Relaxed structures: AlP

In AlP, every Al atom was replaced by B, Ga or In. Each began in the structure of AlP, and the atoms and the lattice relaxed within its symmetry.

GaP (P63mc), held on the lattice of AlP, relaxed in r2SCAN (VASP):
{"group": "P6_3mc", "cell": {"a": 3.862, "c": 6.346}, "sites": [["Ga", "2b", "1/3", "2/3", 0.0004], ["P", "2b", "1/3", "2/3", 0.3746]]}
